Relaxed structures: TlInSe2

In TlInSe2, a fraction x of the In atoms was replaced by Ga. Every composition used one cell of 8 atoms with 2 of these sites, and the atoms and the lattice relaxed.

TlInSe2 (I4/mcm), relaxed in revTPSS (VASP):
{"group": "I4/mcm", "cell": {"a": 8.041, "c": 6.861}, "sites": [["In", "4b", 0, 0.5, 0.25], ["Se", "8h", 0.1759, 0.3241, 0], ["Tl", "4a", 0, 0, 0.25]]}

Tl2InGaSe4 (I-42m), relaxed in PBEsol (VASP):
{"group": "I-42m", "cell": {"a": 7.97, "c": 6.617}, "sites": [["Ga", "2a", 0, 0, 0], ["In", "2b", 0, 0, 0.5], ["Se", "8i", 0.1697, 0.1697, 0.7692], ["Tl", "4c", 0, 0.5, 0]]}

Tl2InGaSe4 (I-42m), relaxed in revTPSS (VASP):
{"group": "I-42m", "cell": {"a": 8.031, "c": 6.66}, "sites": [["Ga", "2a", 0, 0, 0], ["In", "2b", 0, 0, 0.5], ["Se", "8i", 0.1686, 0.1686, 0.7697], ["Tl", "4c", 0, 0.5, 0]]}

TlGaSe2 (I4/mcm), relaxed in PBEsol (VASP):
{"group": "I4/mcm", "cell": {"a": 7.952, "c": 6.391}, "sites": [["Ga", "4b", 0, 0.5, 0.25], ["Se", "8h", 0.1641, 0.3359, 0.5], ["Tl", "4a", 0, 0, 0.25]]}

TlGaSe2 (I4/mcm), relaxed in revTPSS (VASP):
{"group": "I4/mcm", "cell": {"a": 8.02, "c": 6.43}, "sites": [["Ga", "4b", 0, 0.5, 0.25], ["Se", "8h", 0.1626, 0.3374, 0.5], ["Tl", "4a", 0, 0, 0.25]]}
